Relaxed structures: Cr

In pure Cr, one Cr atom in 32 (14-fold site) was replaced by Ti or V. All runs used one cell of 32 atoms, in which the atoms and the lattice relaxed.

Cr (Pm-3n), relaxed in r2SCAN-L (VASP):
{"group": "Pm-3n", "cell": {"a": 4.5}, "sites": [["Cr", "2a", 0, 0, 0], ["Cr", "6d", 0, 0.25, 0.5]]}

Cr (Pm-3n), relaxed in r2SCAN+rVV10 (our DFT code):
{"group": "Pm-3n", "cell": {"a": 4.498}, "sites": [["Cr", "2a", 0, 0, 0], ["Cr", "6d", 0, 0.25, 0.5]]}

Ti substituting for Cr (14-fold site) in Cr (Pm-3n), 1 in 32, relaxed in r2SCAN (our DFT code):
{"group": "I-4m2", "cell": {"a": 9.052, "c": 9.051}, "sites": [["Cr", "2a", 0, 0, 0], ["Cr", "2b", 0, 0, 0.5], ["Cr", "2c", 0, 0.5, 0.25], ["Cr", "4e", 0, 0, 0.2517], ["Cr", "4f", 0, 0.5, 0.0083], ["Cr", "8i", 0, 0.2449, 0.8775], ["Cr", "8i", 0, 0.2492, 0.3754], ["Cr", "16j", 0.1253, 0.2497, 0.1256], ["Cr", "16j", 0.1253, 0.2487, 0.6253], ["Ti", "2d", 0, 0.5, 0.75]]}

Ti substituting for Cr (14-fold site) in Cr (Pm-3n), 1 in 32, relaxed in PBEsol (our DFT code):
{"group": "I-4m2", "cell": {"a": 9.007, "c": 9.01}, "sites": [["Cr", "2b", 0, 0, 0.5], ["Cr", "2c", 0, 0.5, 0.25], ["Cr", "2d", 0, 0.5, 0.75], ["Cr", "4e", 0, 0, 0.2572], ["Cr", "4f", 0, 0.5, 0.0016], ["Cr", "8i", 0, 0.2508, 0.3746], ["Cr", "8i", 0, 0.2548, 0.8726], ["Cr", "16j", 0.1252, 0.25, 0.6244], ["Cr", "16j", 0.1253, 0.2514, 0.1246], ["Ti", "2a", 0, 0, 0]]}

Ti substituting for Cr (14-fold site) in Cr (Pm-3n), 1 in 32, relaxed in r2SCAN-L (VASP):
{"group": "I-4m2", "cell": {"a": 9.033, "c": 9.04}, "sites": [["Cr", "2b", 0, 0, 0.5], ["Cr", "2c", 0, 0.5, 0.25], ["Cr", "2d", 0, 0.5, 0.75], ["Cr", "4e", 0, 0, 0.2597], ["Cr", "4f", 0, 0.5, 0.002], ["Cr", "8i", 0, 0.251, 0.3746], ["Cr", "8i", 0, 0.2552, 0.8723], ["Cr", "16j", 0.1253, 0.2512, 0.1247], ["Cr", "16j", 0.1253, 0.2504, 0.6243], ["Ti", "2a", 0, 0, 0]]}

Ti substituting for Cr (14-fold site) in Cr (Pm-3n), 1 in 32, relaxed in r2SCAN+rVV10 (our DFT code):
{"group": "I-4m2", "cell": {"a": 9.03, "c": 9.031}, "sites": [["Cr", "2b", 0, 0, 0.5], ["Cr", "2c", 0, 0.5, 0.25], ["Cr", "2d", 0, 0.5, 0.75], ["Cr", "4e", 0, 0, 0.2581], ["Cr", "4f", 0, 0.5, 0.0017], ["Cr", "8i", 0, 0.2508, 0.3746], ["Cr", "8i", 0, 0.255, 0.8725], ["Cr", "16j", 0.1252, 0.2502, 0.6244], ["Cr", "16j", 0.1253, 0.2513, 0.1247], ["Ti", "2a", 0, 0, 0]]}

Ti substituting for Cr (14-fold site) in Cr (Pm-3n), 1 in 32, relaxed in HSE06 (our DFT code):
{"group": "I-4m2", "cell": {"a": 8.988, "c": 8.988}, "sites": [["Cr", "2b", 0, 0, 0.5], ["Cr", "2c", 0, 0.5, 0.25], ["Cr", "2d", 0, 0.5, 0.75], ["Cr", "4e", 0, 0, 0.2603], ["Cr", "4f", 0, 0.5, 0.0025], ["Cr", "8i", 0, 0.251, 0.3745], ["Cr", "8i", 0, 0.2561, 0.8724], ["Cr", "16j", 0.1251, 0.2515, 0.1246], ["Cr", "16j", 0.1256, 0.2509, 0.6245], ["Ti", "2a", 0, 0, 0]]}

V substituting for Cr (14-fold site) in Cr (Pm-3n), 1 in 32, relaxed in r2SCAN (our DFT code):
{"group": "I-4m2", "cell": {"a": 9.033, "c": 9.027}, "sites": [["Cr", "2a", 0, 0, 0], ["Cr", "2b", 0, 0, 0.5], ["Cr", "2c", 0, 0.5, 0.25], ["Cr", "4e", 0, 0, 0.2509], ["Cr", "4f", 0, 0.5, 0.0031], ["Cr", "8i", 0, 0.2477, 0.8762], ["Cr", "8i", 0, 0.2496, 0.3752], ["Cr", "16j", 0.125, 0.2497, 0.6253], ["Cr", "16j", 0.1251, 0.2499, 0.1253], ["V", "2d", 0, 0.5, 0.75]]}

V substituting for Cr (14-fold site) in Cr (Pm-3n), 1 in 32, relaxed in PBEsol (our DFT code):
{"group": "I-4m2", "cell": {"a": 8.99, "c": 8.985}, "sites": [["Cr", "2a", 0, 0, 0], ["Cr", "2b", 0, 0, 0.5], ["Cr", "2c", 0, 0.5, 0.25], ["Cr", "4e", 0, 0, 0.2508], ["Cr", "4f", 0, 0.5, 0.0026], ["Cr", "8i", 0, 0.2478, 0.8761], ["Cr", "8i", 0, 0.2497, 0.3751], ["Cr", "16j", 0.1251, 0.2497, 0.6253], ["Cr", "16j", 0.1251, 0.25, 0.1253], ["V", "2d", 0, 0.5, 0.75]]}

V substituting for Cr (14-fold site) in Cr (Pm-3n), 1 in 32, relaxed in r2SCAN-L (VASP):
{"group": "I-4m2", "cell": {"a": 9.014, "c": 9.016}, "sites": [["Cr", "2b", 0, 0, 0.5], ["Cr", "2c", 0, 0.5, 0.25], ["Cr", "2d", 0, 0.5, 0.75], ["Cr", "4e", 0, 0, 0.2547], ["Cr", "4f", 0, 0.5, 0.001], ["Cr", "8i", 0, 0.2505, 0.3749], ["Cr", "8i", 0, 0.2524, 0.8736], ["Cr", "16j", 0.125, 0.2502, 0.1248], ["Cr", "16j", 0.1252, 0.2502, 0.6247], ["V", "2a", 0, 0, 0]]}

V substituting for Cr (14-fold site) in Cr (Pm-3n), 1 in 32, relaxed in r2SCAN+rVV10 (our DFT code):
{"group": "I-4m2", "cell": {"a": 9.012, "c": 9.006}, "sites": [["Cr", "2a", 0, 0, 0], ["Cr", "2b", 0, 0, 0.5], ["Cr", "2c", 0, 0.5, 0.25], ["Cr", "4e", 0, 0, 0.2509], ["Cr", "4f", 0, 0.5, 0.003], ["Cr", "8i", 0, 0.2477, 0.8762], ["Cr", "8i", 0, 0.2497, 0.3752], ["Cr", "16j", 0.125, 0.2497, 0.6253], ["Cr", "16j", 0.1251, 0.2499, 0.1253], ["V", "2d", 0, 0.5, 0.75]]}

V substituting for Cr (14-fold site) in Cr (Pm-3n), 1 in 32, relaxed in HSE06 (our DFT code):
{"group": "I-4m2", "cell": {"a": 8.968, "c": 8.964}, "sites": [["Cr", "2a", 0, 0, 0], ["Cr", "2b", 0, 0, 0.5], ["Cr", "2c", 0, 0.5, 0.25], ["Cr", "4e", 0, 0, 0.2513], ["Cr", "4f", 0, 0.5, 0.0043], ["Cr", "8i", 0, 0.2473, 0.8762], ["Cr", "8i", 0, 0.2496, 0.3752], ["Cr", "16j", 0.125, 0.2497, 0.6253], ["Cr", "16j", 0.1253, 0.2496, 0.1253], ["V", "2d", 0, 0.5, 0.75]]}
